Relaxed structures: Hf3VAl2C2

One point defect at a time was put into Hf3VAl2C2: Al vacancy (next to 6 Al and 6 Hf); V vacancy. The perfect cell has 32 atoms. Its lattice was held, and the atoms relaxed.

Hf3VAl2C2 (P3m1), relaxed in PBEsol:
{"group": "P3m1", "cell": {"a": 3.162, "c": 13.958}, "sites": [["Al", "1a", 0, 0, 0.2543], ["Al", "1b", "1/3", "2/3", 0.7358], ["C", "1c", "2/3", "1/3", 0.515], ["C", "1c", "2/3", "1/3", 0.9954], ["Hf", "1a", 0, 0, 0.9038], ["Hf", "1b", "1/3", "2/3", 0.0857], ["Hf", "1b", "1/3", "2/3", 0.423], ["V", "1a", 0, 0, 0.587]]}

A neutral Al vacancy (next to 6 Al and 6 Hf) in Hf3VAl2C2 (P3m1), 32-atom cell, spin-polarized, relaxed in PBEsol:
{"group": "P3m1", "cell": {"a": 6.325, "c": 13.958}, "sites": [["Al", "1b", "1/3", "2/3", 0.2642], ["Al", "3d", 0.0137, 0.5068, 0.7456], ["Al", "3d", 0.3327, 0.1663, 0.2643], ["C", "1c", "2/3", "1/3", 0.0027], ["C", "1c", "2/3", "1/3", 0.4866], ["C", "3d", 0.1664, 0.3328, 0.0034], ["C", "3d", 0.1664, 0.3329, 0.4861], ["Hf", "1a", 0, 0, 0.0954], ["Hf", "1b", "1/3", "2/3", 0.5779], ["Hf", "1b", "1/3", "2/3", 0.9135], ["Hf", "3d", 0.0003, 0.5002, 0.0952], ["Hf", "3d", 0.3338, 0.1669, 0.5784], ["Hf", "3d", 0.3346, 0.1673, 0.913], ["V", "1a", 0, 0, 0.4137], ["V", "3d", 0.0005, 0.5002, 0.4141]]}

A neutral V vacancy in Hf3VAl2C2 (P3m1), 32-atom cell, relaxed in PBEsol:
{"group": "P3m1", "cell": {"a": 6.325, "c": 13.958}, "sites": [["Al", "1a", 0, 0, 0.742], ["Al", "1b", "1/3", "2/3", 0.267], ["Al", "3d", 0.326, 0.163, 0.2673], ["Al", "3d", 0.5069, 0.0138, 0.7448], ["C", "1c", "2/3", "1/3", 0.0049], ["C", "1c", "2/3", "1/3", 0.477], ["C", "3d", 0.1673, 0.3346, 0.0048], ["C", "3d", 0.1774, 0.3548, 0.487], ["Hf", "1a", 0, 0, 0.0962], ["Hf", "1b", "1/3", "2/3", 0.586], ["Hf", "1b", "1/3", "2/3", 0.9132], ["Hf", "3d", 0, 0.5, 0.0968], ["Hf", "3d", 0.3293, 0.1647, 0.5693], ["Hf", "3d", 0.3334, 0.1667, 0.9149], ["V", "3d", 0.0136, 0.5068, 0.4152]]}

A neutral V vacancy in Hf3VAl2C2 (P3m1), 32-atom cell, relaxed in r2SCAN:
{"group": "P3m1", "cell": {"a": 6.361, "c": 14.018}, "sites": [["Al", "1a", 0, 0, 0.7421], ["Al", "1b", "1/3", "2/3", 0.2668], ["Al", "3d", 0.3232, 0.1616, 0.2667], ["Al", "3d", 0.5086, 0.0171, 0.7449], ["C", "1c", "2/3", "1/3", 0.0046], ["C", "1c", "2/3", "1/3", 0.4769], ["C", "3d", 0.1674, 0.3347, 0.0043], ["C", "3d", 0.1782, 0.3564, 0.4884], ["Hf", "1a", 0, 0, 0.0961], ["Hf", "1b", "1/3", "2/3", 0.5872], ["Hf", "1b", "1/3", "2/3", 0.9125], ["Hf", "3d", 0.0001, 0.5, 0.0967], ["Hf", "3d", 0.3294, 0.1647, 0.5695], ["Hf", "3d", 0.3336, 0.1668, 0.9146], ["V", "3d", 0.0154, 0.5077, 0.4153]]}
